Relaxed structures: RuCoAl2

Biaxial strain was applied to RuCoAl2 in the (100) plane. Positive strain is tensile. The atoms and the rest of the lattice relaxed, so that the only stress is the imposed one.

RuCoAl2 (P21), -1.5% biaxial strain in the (100) plane, relaxed in LDA (VASP):
{"group": "P2_1", "cell": {"a": 4.593, "b": 4.556, "c": 4.714, "beta": 90.26}, "sites": [["Al", "2a", 0.1391, 0.341, 0.3965], ["Al", "2a", 0.3367, 0.658, 0.9096], ["Co", "2a", 0.1435, 0.147, 0.8923], ["Ru", "2a", 0.3631, 0.854, 0.3925]]}

RuCoAl2 (P21), +1.5% biaxial strain in the (100) plane, relaxed in LDA (VASP):
{"group": "P2_1", "cell": {"a": 4.59, "b": 4.695, "c": 4.733, "beta": 90.63}, "sites": [["Al", "2a", 0.0867, 0.3504, 0.6667], ["Al", "2a", 0.4041, 0.1521, 0.1419], ["Co", "2a", 0.1038, 0.8596, 0.8561], ["Ru", "2a", 0.3973, 0.6379, 0.3618]]}

RuCoAl2 (P21), +3% biaxial strain in the (100) plane, relaxed in LDA (VASP):
{"group": "P2_1", "cell": {"a": 4.528, "b": 4.764, "c": 4.803, "beta": 90.86}, "sites": [["Al", "2a", 0.0834, 0.3545, 0.6672], ["Al", "2a", 0.4081, 0.1493, 0.1419], ["Co", "2a", 0.1012, 0.8626, 0.8563], ["Ru", "2a", 0.4008, 0.6336, 0.3621]]}

RuCoAl2 (P21), +3% biaxial strain in the (100) plane, other dimensions held, relaxed in LDA (VASP):
{"group": "P2_1", "cell": {"a": 4.652, "b": 4.764, "c": 4.803, "beta": 90.45}, "sites": [["Al", "2a", 0.0874, 0.349, 0.6662], ["Al", "2a", 0.4048, 0.1525, 0.1433], ["Co", "2a", 0.1051, 0.861, 0.8575], ["Ru", "2a", 0.3961, 0.6375, 0.3624]]}
